Relaxed structures: ZnCN2

In ZnCN2, every C atom was replaced by Si or Ge. Each began in the structure of ZnCN2, and the atoms and the lattice relaxed within its symmetry.

ZnCN2 (R-3m), relaxed in WC (GPAW):
{"group": "R-3m", "cell": {"a": 3.216, "c": 13.98}, "sites": [["C", "3b", 0, 0, 0.5], ["N", "6c", 0, 0, 0.412], ["Zn", "3a", 0, 0, 0]]}

ZnCN2 (R-3m), relaxed in TM (VASP):
{"group": "R-3m", "cell": {"a": 3.225, "c": 14.085}, "sites": [["C", "3b", 0, 0, 0.5], ["N", "6c", 0, 0, 0.4124], ["Zn", "3a", 0, 0, 0]]}

ZnSiN2 (R-3m), unstable to distortion according to a learned potential, relaxed in r2SCAN (VASP):
{"group": "R-3m", "cell": {"a": 3.307, "c": 16.053}, "sites": [["N", "6c", 0, 0, 0.4003], ["Si", "3b", 0, 0, 0.5], ["Zn", "3a", 0, 0, 0]]}

ZnSiN2 (R-3m), unstable to distortion according to a learned potential, relaxed in PBEsol (VASP):
{"group": "R-3m", "cell": {"a": 3.264, "c": 16.049}, "sites": [["N", "6c", 0, 0, 0.3993], ["Si", "3b", 0, 0, 0.5], ["Zn", "3a", 0, 0, 0]]}

ZnSiN2 (R-3m), unstable to distortion according to a learned potential, relaxed in WC (GPAW):
{"group": "R-3m", "cell": {"a": 3.259, "c": 16.054}, "sites": [["N", "6c", 0, 0, 0.3991], ["Si", "3b", 0, 0, 0.5], ["Zn", "3a", 0, 0, 0]]}

ZnGeN2 (R-3m), unstable to distortion according to a learned potential, relaxed in r2SCAN (VASP) (doubtful: two programs disagree under PBEsol):
{"group": "R-3m", "cell": {"a": 3.371, "c": 16.357}, "sites": [["Ge", "3b", 0, 0, 0.5], ["N", "6c", 0, 0, 0.3963], ["Zn", "3a", 0, 0, 0]]}

ZnGeN2 (R-3m), unstable to distortion according to a learned potential, relaxed in PBEsol (VASP) (doubtful: two programs disagree under PBEsol):
{"group": "R-3m", "cell": {"a": 3.328, "c": 16.318}, "sites": [["Ge", "3b", 0, 0, 0.5], ["N", "6c", 0, 0, 0.3954], ["Zn", "3a", 0, 0, 0]]}

ZnGeN2 (R-3m), unstable to distortion according to a learned potential, relaxed in WC (GPAW):
{"group": "R-3m", "cell": {"a": 3.294, "c": 16.477}, "sites": [["Ge", "3b", 0, 0, 0.5], ["N", "6c", 0, 0, 0.3944], ["Zn", "3a", 0, 0, 0]]}

ZnGeN2 (R-3m), unstable to distortion according to a learned potential, relaxed in TM (VASP):
{"group": "R-3m", "cell": {"a": 3.345, "c": 16.352}, "sites": [["Ge", "3b", 0, 0, 0.5], ["N", "6c", 0, 0, 0.3958], ["Zn", "3a", 0, 0, 0]]}

ZnSiN2 (R-3m), held on the lattice of ZnCN2, relaxed in r2SCAN (VASP):
{"group": "R-3m", "cell": {"a": 3.24, "c": 14.027}, "sites": [["N", "6c", 0, 0, 0.3898], ["Si", "3b", 0, 0, 0.5], ["Zn", "3a", 0, 0, 0]]}

ZnSiN2 (R-3m), held on the lattice of ZnCN2, relaxed in PBEsol (VASP):
{"group": "R-3m", "cell": {"a": 3.225, "c": 14.004}, "sites": [["N", "6c", 0, 0, 0.3885], ["Si", "3b", 0, 0, 0.5], ["Zn", "3a", 0, 0, 0]]}

ZnSiN2 (R-3m), held on the lattice of ZnCN2, relaxed in WC (GPAW):
{"group": "R-3m", "cell": {"a": 3.216, "c": 13.98}, "sites": [["N", "6c", 0, 0, 0.3881], ["Si", "3b", 0, 0, 0.5], ["Zn", "3a", 0, 0, 0]]}
